Relaxed structures: IrPdGe2

One point defect at a time was put into IrPdGe2: Ge-on-Pd antisite; B interstitial. The perfect cell has 32 atoms. Its lattice was held, and the atoms relaxed.

A neutral Ge-on-Pd antisite in IrPdGe2 (Pmn21), 32-atom cell, relaxed in r2SCAN:
32
Lattice="0 5.5657 6.2355 0 -5.5657 6.2355 7.2752 -5.5657 0" pbc="T T T"
Ge 5.33 -3.268 1.389
Ge 0 0.348 2.422
Ir 5.499 -6.944 3.152
Ir 1.776 -1.379 3.152
Pd 1.899 -4.169 3.768
Pd 5.427 -4.146 3.775
Pd 1.848 1.42 3.775
Ge 0 -2.569 4.371
Ge 3.657 -2.379 4.448
Ge 0 3.195 4.485
Ge 5.54 -5.857 5.537
Ge 1.822 -5.84 5.51
Ge 1.736 -0.291 5.537
Ge 5.453 -0.274 5.51
Ir 3.723 -4.183 6.226
Ir 3.552 1.383 6.226
Ir 0 -4.137 6.284
Ir 0 1.521 6.257
Pd 3.629 -6.982 6.841
Pd 3.646 -1.416 6.841
Pd 0 4.241 6.894
Ge 0 -1.59 6.957
Ge 1.945 -3.268 7.624
Ge 5.465 -3.08 7.586
Ge 1.81 2.486 7.586
Ge 3.646 -5.332 8.614
Ge 3.629 0.234 8.614
Ge 0 0.408 8.611
Ir 5.515 -6.968 9.282
Ir 1.76 -1.403 9.282
Pd 5.376 -4.169 10.004
Ge 3.618 -2.379 10.683

A neutral Ge-on-Pd antisite in IrPdGe2 (Pmn21), 32-atom cell, relaxed in PBEsol:
32
Lattice="0 5.5409 6.1832 0 -5.5409 6.1832 7.2576 -5.5409 0" pbc="T T T"
Ge 5.314 -3.273 1.364
Ge 0 0.358 2.406
Ir 5.483 -6.9 3.109
Ir 1.774 -1.359 3.109
Pd 1.893 -4.137 3.757
Pd 5.42 -4.112 3.752
Pd 1.838 1.429 3.752
Ge 0 -2.537 4.343
Ge 3.654 -2.358 4.397
Ge 0 3.184 4.447
Ge 1.824 -5.832 5.476
Ge 5.529 -5.843 5.492
Ge 1.728 -0.302 5.492
Ge 5.434 -0.291 5.476
Ir 3.718 -4.175 6.15
Ir 3.54 1.366 6.15
Ir 0 -4.14 6.211
Ir 0 1.488 6.187
Pd 3.64 -6.961 6.8
Pd 3.618 -1.42 6.8
Ge 0 -1.595 6.947
Pd 0 4.2 6.851
Ge 1.944 -3.273 7.548
Ge 5.446 -3.073 7.515
Ge 1.812 2.468 7.515
Ge 3.643 -5.294 8.556
Ge 3.615 0.247 8.556
Ge 0 0.446 8.559
Ir 5.521 -6.923 9.179
Ir 1.736 -1.382 9.179
Pd 5.365 -4.137 9.941
Ge 3.603 -2.358 10.58

A neutral B interstitial in IrPdGe2 (Pmn21), 32-atom cell, relaxed in r2SCAN:
33
Lattice="0 5.5657 6.2355 0 -5.5657 6.2355 7.2752 -5.5657 0" pbc="T T T"
Ge 5.475 -3.062 1.398
Ge 7.258 -5.207 2.35
Ir 5.475 -6.879 3.093
Ir 1.819 -1.303 3.105
Pd 1.819 1.427 3.719
Pd 1.819 -4.103 3.784
Pd 5.475 -4.097 3.771
Ge 7.268 -2.315 4.424
Ge 7.237 -7.959 4.454
Ge 3.676 -2.393 4.454
Ge 1.819 -0.594 5.444
Ge 5.443 -5.868 5.477
Ge 1.819 -5.783 5.517
Ge 5.47 -0.302 5.477
B 1.819 1.469 5.854
Ir 7.197 -9.701 6.209
Ir 3.716 -4.135 6.209
Ir 7.174 -4.104 6.2
Ir 3.738 1.461 6.2
Pd 3.615 -6.923 6.879
Pd 7.247 -6.919 6.911
Pd 3.666 -1.353 6.911
Pd 0.023 4.208 6.879
Ge 1.819 -3.111 7.517
Ge 5.438 -3.062 7.633
Ge 1.819 2.515 7.71
Ge 3.655 -5.207 8.586
Ge 7.269 -5.219 8.649
Ge 3.644 0.346 8.649
Ir 5.438 -6.879 9.329
Ir 1.819 -1.369 9.307
Pd 5.438 -4.097 10.006
Ge 3.645 -2.315 10.66

A neutral B interstitial in IrPdGe2 (Pmn21), 32-atom cell, relaxed in PBEsol:
33
Lattice="0 5.5409 6.1832 0 -5.5409 6.1832 7.2576 -5.5409 0" pbc="T T T"
Ge 5.464 -3.059 1.378
Ge 7.237 -5.169 2.334
Ir 5.462 -6.839 3.052
Ir 1.814 -1.281 3.071
Pd 1.814 1.436 3.688
Pd 1.814 -4.074 3.776
Pd 5.461 -4.07 3.753
Ge 7.221 -7.914 4.407
Ge 3.665 -2.373 4.407
Ge 7.252 -2.305 4.379
Ge 5.427 -5.863 5.439
Ge 1.814 -0.58 5.419
Ge 5.459 -0.322 5.439
Ge 1.814 -5.782 5.479
B 1.814 1.497 5.79
Ir 7.182 -9.669 6.138
Ir 3.704 -4.128 6.138
Ir 7.151 -4.104 6.139
Ir 3.735 1.437 6.139
Pd 3.606 -6.909 6.836
Pd 0.023 4.173 6.836
Pd 7.229 -6.898 6.866
Pd 3.658 -1.357 6.866
Ge 1.814 -3.101 7.436
Ge 5.423 -3.059 7.562
Ge 1.814 2.493 7.657
Ge 3.649 -5.169 8.518
Ge 7.252 -5.181 8.589
Ge 3.634 0.36 8.589
Ir 5.424 -6.839 9.235
Ir 1.814 -1.35 9.212
Pd 5.425 -4.07 9.936
Ge 3.634 -2.305 10.563
